Relaxed structures: Cd5STe4

Films of Cd5STe4 with (010) faces were cut to different thicknesses. Each has the bulk's composition, and bare surfaces. Indices refer to the conventional cell of the ordered crystal (Cm). On the cubic axes of the simpler crystal in which S and Te aren't told apart, (010) is of the type {110}. The in-plane lattice was held at the bulk's, and all atoms relaxed.

Cd5STe4 (Cm), relaxed in HSE06:
{"group": "Cm", "cell": {"a": 15.07, "b": 4.546, "c": 11.132, "beta": 119.72}, "sites": [["Cd", "2a", 0.0177, 0, 0.0034], ["Cd", "2a", 0.0951, 0.5, 0.4031], ["Cd", "2a", 0.2053, 0, 0.8237], ["Cd", "2a", 0.2864, 0.5, 0.1762], ["Cd", "2a", 0.3961, 0, 0.595], ["S", "2a", 0.2029, 0, 0.0527], ["Te", "2a", 0.1035, 0.5, 0.6625], ["Te", "2a", 0.2937, 0.5, 0.4362], ["Te", "2a", 0.405, 0, 0.8547], ["Te", "2a", 0.4942, 0.5, 0.2425]]}

Cd5STe4 (Cm), relaxed in PBEsol:
{"group": "Cm", "cell": {"a": 14.901, "b": 4.5, "c": 11.004, "beta": 119.79}, "sites": [["Cd", "2a", 0.0181, 0, 0.0035], ["Cd", "2a", 0.0949, 0.5, 0.4034], ["Cd", "2a", 0.2056, 0, 0.8242], ["Cd", "2a", 0.2861, 0.5, 0.1753], ["Cd", "2a", 0.3958, 0, 0.5946], ["S", "2a", 0.2034, 0, 0.0533], ["Te", "2a", 0.1036, 0.5, 0.663], ["Te", "2a", 0.2933, 0.5, 0.4356], ["Te", "2a", 0.405, 0, 0.8547], ["Te", "2a", 0.4941, 0.5, 0.2422]]}

The (010) surface of Cd5STe4 (Cm), 4.5 Å film, relaxed in HSE06:
20
Lattice="13.5911 -0.0074 0 -2.9933 10.7216 0 0 0 15.2501" pbc="T T F"
Te 9.238 1.513 6.088
Te 10.873 5.855 6.065
Te 4.661 7.861 6.22
Te -1.156 10.186 6.21
S 3.256 3.654 6.803
Cd 6.608 9.659 7.085
Cd 11.106 3.303 7.15
Cd -0.886 7.605 7.237
Cd 4.978 5.353 7.405
Cd 3.565 1.263 7.452
Cd 8.864 6.621 7.798
Cd 10.277 10.71 7.845
Cd 7.406 2.24 8.013
Cd 2.813 8.667 8.1
Cd 1.309 4.302 8.166
S 8.555 9.012 8.447
Te -0.638 2.503 9.03
Te 7.136 4.822 9.04
Te 5.574 0.498 9.185
Te 0.945 6.878 9.162

The (010) surface of Cd5STe4 (Cm), 4.5 Å film, relaxed in PBEsol:
20
Lattice="13.423 -0.0001 0 -2.9507 10.6008 0 0 0 15.2501" pbc="T T F"
Te 9.139 1.49 6.087
Te 10.736 5.801 6.075
Te 4.618 7.781 6.212
Te -1.147 10.068 6.208
S 3.215 3.616 6.735
Cd 6.541 9.549 7.122
Cd 10.967 3.275 7.173
Cd -0.873 7.521 7.264
Cd 3.515 1.258 7.445
Cd 4.912 5.294 7.4
Cd 8.751 6.558 7.805
Cd 10.149 10.594 7.85
Cd 7.314 2.221 7.986
Cd 1.305 4.249 8.128
Cd 2.78 8.576 8.077
S 8.451 8.917 8.516
Te -0.619 2.48 9.038
Te 7.04 4.768 9.042
Te 5.5 0.501 9.175
Te 0.952 6.791 9.164

The (010) surface of Cd5STe4 (Cm), 4.5 Å film, relaxed in r2SCAN:
20
Lattice="13.556 0.0031 0 -2.9774 10.7121 0 0 0 15.2501" pbc="T T F"
Te 9.225 1.515 6.083
Te 10.851 5.858 6.064
Te 4.664 7.858 6.207
Te -1.145 10.176 6.2
S 3.254 3.654 6.775
Cd 6.596 9.657 7.106
Cd 11.074 3.312 7.17
Cd -0.884 7.602 7.253
Cd 4.964 5.355 7.41
Cd 3.55 1.267 7.454
Cd 8.84 6.624 7.796
Cd 10.254 10.713 7.84
Cd 7.383 2.247 7.997
Cd 1.307 4.299 8.144
Cd 2.807 8.667 8.08
S 8.543 9.011 8.475
Te -0.626 2.5 9.043
Te 7.122 4.822 9.05
Te 5.562 0.501 9.186
Te 0.958 6.869 9.167

The (010) surface of Cd5STe4 (Cm), 6.8 Å film, relaxed in HSE06:
30
Lattice="13.5911 -0.0074 0 -2.9933 10.7216 0 0 0 17.5002" pbc="T T F"
Te 10.502 5.991 6.238
Te 9.151 1.467 6.251
Te 4.657 7.97 6.271
Te -1.573 10.277 6.253
S 3.091 3.727 6.579
Cd 3.46 1.3 6.942
Cd 11.067 3.362 6.881
Cd 4.969 5.3 6.94
Cd -0.968 7.653 6.891
Cd 6.793 9.593 7.002
Te 5.449 0.494 8.75
Cd 7.897 1.979 8.75
Te -0.581 2.635 8.75
Cd 1.832 4.166 8.75
Te 7.022 4.713 8.75
Cd 9.267 6.515 8.75
Te 0.976 6.903 8.75
Cd 3.362 8.491 8.75
S 8.53 9.028 8.75
Cd -2.923 10.56 8.75
Cd 6.793 9.593 10.498
Cd 3.46 1.3 10.558
Cd 11.067 3.362 10.619
Cd 4.969 5.3 10.56
Cd -0.968 7.653 10.61
S 3.091 3.727 10.921
Te 9.151 1.467 11.249
Te 4.657 7.97 11.229
Te -1.573 10.277 11.247
Te 10.502 5.991 11.262

The (010) surface of Cd5STe4 (Cm), 6.8 Å film, relaxed in PBEsol:
30
Lattice="13.423 -0.0001 0 -2.9507 10.6008 0 0 0 17.5002" pbc="T T F"
Te 10.362 5.937 6.245
Te 9.031 1.454 6.255
Te 4.598 7.886 6.279
Te -1.557 10.167 6.263
S 3.036 3.694 6.57
Cd 10.915 3.338 6.935
Cd -0.967 7.572 6.948
Cd 3.405 1.293 7
Cd 4.897 5.246 6.997
Cd 6.705 9.491 7.051
Te 5.409 0.489 8.75
Cd 7.837 1.954 8.75
Te -0.557 2.592 8.75
Cd 1.831 4.109 8.75
Te 6.963 4.658 8.75
Cd 9.182 6.443 8.75
Te 0.99 6.818 8.75
Cd 3.352 8.393 8.75
S 8.453 8.924 8.75
Cd -2.859 10.425 8.75
Cd 6.705 9.491 10.449
Cd 3.405 1.293 10.5
Cd 4.897 5.246 10.503
Cd 10.915 3.338 10.566
Cd -0.967 7.572 10.552
S 3.036 3.694 10.93
Te 9.031 1.454 11.245
Te 4.598 7.886 11.222
Te -1.557 10.167 11.238
Te 10.362 5.937 11.255

The (010) surface of Cd5STe4 (Cm), 6.8 Å film, relaxed in r2SCAN:
30
Lattice="13.556 0.0031 0 -2.9774 10.7121 0 0 0 17.5002" pbc="T T F"
Te 9.131 1.469 6.239
Te 10.472 6.002 6.227
Te -1.569 10.273 6.244
Te 4.655 7.964 6.262
S 3.079 3.729 6.569
Cd 11.025 3.378 6.902
Cd -0.974 7.654 6.915
Cd 3.438 1.304 6.969
Cd 4.953 5.3 6.966
Cd 6.781 9.59 7.019
Te 5.448 0.493 8.75
Cd 7.903 1.971 8.75
Te -0.574 2.63 8.75
Cd 1.837 4.161 8.75
Te 7.024 4.707 8.75
Cd 9.264 6.516 8.75
Te 0.989 6.898 8.75
Cd 3.383 8.482 8.75
S 8.53 9.024 8.75
Cd -2.895 10.545 8.75
Cd 3.438 1.304 10.532
Cd 4.953 5.3 10.534
Cd 6.781 9.59 10.482
Cd 11.025 3.378 10.598
Cd -0.974 7.654 10.585
S 3.079 3.729 10.931
Te 4.655 7.964 11.238
Te 9.131 1.469 11.261
Te 10.472 6.002 11.273
Te -1.569 10.273 11.256

The (010) surface of Cd5STe4 (Cm), 9.0 Å film, relaxed in HSE06:
40
Lattice="13.5911 -0.0074 0 -2.9933 10.7216 0 0 0 19.7503" pbc="T T F"
Te 9.22 1.477 6.191
Te 10.507 5.959 6.197
Te 4.679 7.987 6.159
Te -1.56 10.235 6.161
S 3.073 3.736 6.593
Cd 3.371 1.303 7.018
Cd 11.064 3.378 7.036
Cd 4.894 5.364 7.038
Cd -1.022 7.639 6.997
Cd 6.708 9.626 7.145
Cd 7.756 2.092 8.493
Cd 3.196 8.559 8.471
Cd 10.563 10.543 8.544
Cd 9.151 6.555 8.588
Cd 1.788 4.168 8.701
Te 5.383 0.549 8.787
Te 0.929 6.888 8.822
S 8.463 9.047 8.844
Te -0.596 2.615 8.881
Te 6.914 4.782 8.856
Te 9.221 1.523 10.928
S 3.164 3.69 10.906
Te 4.703 7.972 10.869
Te -1.378 10.147 10.895
Te 10.682 5.907 10.964
Cd 7.087 9.525 11.049
Cd 3.853 1.198 11.163
Cd 5.264 5.185 11.206
Cd 11.488 3.195 11.279
Cd -0.536 7.456 11.258
Cd 1.409 4.268 12.605
Cd 13.186 0 12.712
Cd 8.67 6.66 12.733
Cd 2.772 8.743 12.714
Cd 7.27 2.274 12.754
S 8.372 9.093 13.158
Te 5.208 0.602 13.553
Te -0.62 2.63 13.591
Te 6.732 4.871 13.589
Te 0.928 6.842 13.56

The (010) surface of Cd5STe4 (Cm), 9.0 Å film, relaxed in PBEsol:
40
Lattice="13.423 -0.0001 0 -2.9507 10.6008 0 0 0 19.7503" pbc="T T F"
Te 9.113 1.459 6.2
Te 10.369 5.902 6.217
Te 4.624 7.903 6.177
Te -1.541 10.123 6.182
S 3.02 3.705 6.588
Cd 3.312 1.3 7.084
Cd 10.912 3.353 7.099
Cd 4.817 5.314 7.104
Cd -1.026 7.561 7.07
Cd 6.615 9.523 7.21
Cd 7.681 2.073 8.491
Cd 3.171 8.464 8.479
Cd 9.055 6.486 8.602
Cd 10.446 10.42 8.553
Cd 1.778 4.116 8.705
Te 5.332 0.548 8.806
Te -0.578 2.576 8.905
Te 6.843 4.731 8.878
Te 0.931 6.807 8.851
S 8.373 8.945 8.872
Te 4.658 7.877 10.845
Te 9.117 1.506 10.899
S 3.137 3.645 10.878
Te 10.568 5.849 10.945
Te -1.343 10.031 10.872
Cd 7.015 9.416 11.045
Cd 3.819 1.185 11.149
Cd 5.21 5.119 11.197
Cd 11.358 3.164 11.271
Cd -0.505 7.373 11.26
Cd 1.379 4.223 12.54
Cd 13.004 0.013 12.646
Cd 7.16 2.26 12.68
Cd 8.548 6.601 12.667
Cd 2.725 8.653 12.651
S 8.257 9.005 13.163
Te 5.133 0.601 13.533
Te -0.613 2.603 13.573
Te 6.646 4.823 13.568
Te 0.927 6.759 13.55

The (010) surface of Cd5STe4 (Cm), 9.0 Å film, relaxed in r2SCAN:
40
Lattice="13.556 0.0031 0 -2.9774 10.7121 0 0 0 19.7503" pbc="T T F"
Te 4.679 7.982 6.147
Te -1.556 10.23 6.149
Te 9.21 1.478 6.179
Te 10.474 5.968 6.191
S 3.063 3.739 6.576
Cd 3.342 1.309 7.043
Cd -1.034 7.642 7.026
Cd 11.022 3.395 7.065
Cd 4.872 5.369 7.065
Cd 6.688 9.624 7.17
Cd 7.755 2.092 8.485
Cd 3.206 8.555 8.462
Cd 10.548 10.538 8.539
Cd 9.14 6.556 8.592
Cd 1.795 4.163 8.696
Te 5.378 0.554 8.785
Te 0.939 6.881 8.824
Te -0.586 2.609 8.888
Te 6.908 4.78 8.863
S 8.455 9.044 8.857
Te 9.205 1.527 10.926
S 3.166 3.687 10.893
Te 4.704 7.967 10.862
Te -1.359 10.134 10.887
Te 10.668 5.911 10.965
Cd 7.084 9.52 11.054
Cd 3.851 1.199 11.159
Cd 5.259 5.18 11.211
Cd 11.472 3.2 11.288
Cd -0.512 7.447 11.266
Cd 1.399 4.266 12.58
Cd 13.139 0.015 12.685
Cd 7.232 2.287 12.724
Cd 8.632 6.667 12.707
Cd 2.756 8.75 12.685
S 8.352 9.096 13.174
Te 5.185 0.61 13.56
Te -0.61 2.624 13.604
Te 6.711 4.875 13.601
Te 0.943 6.833 13.571
